Relaxed structures: IrCuB

One point defect at a time was put into IrCuB: Ir-on-B antisite; Cu vacancy; Cu interstitial. The perfect cell has 24 atoms. Its lattice was held, and the atoms relaxed.

IrCuB (Fdd2), relaxed in PBEsol:
{"group": "Fdd2", "cell": {"a": 8.604, "b": 9.849, "c": 6.507}, "sites": [["B", "16b", 0.0577, 0.2712, 0.2225], ["Cu", "16b", 0.0835, 0.3852, 0.915], ["Ir", "16b", 0.0195, 0.3633, 0.5001]]}

A neutral Ir-on-B antisite in IrCuB (Fdd2), 24-atom cell, relaxed in PBEsol:
24
Lattice="0 0 -6.5072 -4.302 -4.9246 0 -4.302 4.9246 0" pbc="T T T"
Cu -3.477 -0.939 -6.488
B -1.57 -0.054 -6.419
Cu -5.86 -1.321 -6.097
Cu -2.672 1.322 -5.287
B -4.816 2.12 -5.254
Ir -6.599 0.931 -5.005
Ir -1.908 -1.272 -4.577
Ir -4.468 -2.426 -4.429
Cu -3.302 3.529 -4.173
B -5.573 -0.623 -3.978
B -2.62 0.36 -3.429
Ir -4.556 1.448 -3.326
Cu -0.422 0.313 -3.183
Ir -3.941 -0.918 -2.406
Cu -7.099 1.588 -2.399
B -5.001 -2.712 -2.283
Ir -6.533 -0.884 -1.972
B -3.918 2.82 -1.92
Cu -1.572 -1.343 -1.834
Ir -2.454 1.261 -1.549
Cu -4.984 1.13 -0.636
B -6.98 0.404 -0.458
Ir -4.434 -3.468 -0.305
Ir -4.187 3.657 -0.023

A neutral Cu vacancy in IrCuB (Fdd2), 24-atom cell, relaxed in PBEsol:
23
Lattice="0 0 -6.5072 -4.302 -4.9246 0 -4.302 4.9246 0" pbc="T T T"
Ir -4.122 3.572 -6.498
Cu -5.763 -1.329 -5.399
Cu -2.892 1.328 -5.446
B -3.805 -2.272 -5.061
B -4.792 2.288 -5.02
Ir -1.993 -1.111 -4.886
Ir -6.596 1.125 -4.891
Cu -5.056 -3.759 -3.836
B -5.972 -0.169 -3.405
B -2.655 0.212 -3.444
Ir -4.146 -1.341 -3.269
Ir -4.48 1.363 -3.244
Cu -1.413 -1.341 -2.206
Cu -7.162 1.329 -2.19
B -4.8 -2.663 -1.812
B -3.809 2.65 -1.773
Ir -6.286 -1.128 -1.632
Ir -2.317 1.11 -1.639
Cu -3.571 -1.144 -0.573
Cu -5.01 1.113 -0.556
B -1.642 -0.204 -0.175
B -6.93 0.17 -0.154
Ir -4.451 -3.591 -0.01

A neutral Cu interstitial in IrCuB (Fdd2), 24-atom cell, relaxed in PBEsol:
{"group": "P2", "cell": {"a": 6.539, "b": 6.507, "c": 6.539, "beta": 97.72}, "sites": [["B", "2e", 0.1777, 0.7354, 0.7107], ["B", "2e", 0.2109, 0.9762, 0.1673], ["B", "2e", 0.2812, 0.4735, 0.3275], ["B", "2e", 0.3317, 0.2285, 0.7899], ["Cu", "1b", 0, 0.4011, 0.5], ["Cu", "2e", 0.0562, 0.4368, 0.8438], ["Cu", "2e", 0.2443, 0.1383, 0.474], ["Cu", "2e", 0.3113, 0.676, 0.0333], ["Cu", "2e", 0.4749, 0.9116, 0.7066], ["Ir", "2e", 0.1193, 0.0085, 0.8451], ["Ir", "2e", 0.1514, 0.7521, 0.3762], ["Ir", "2e", 0.3447, 0.2552, 0.1203], ["Ir", "2e", 0.3827, 0.5056, 0.6548]]}
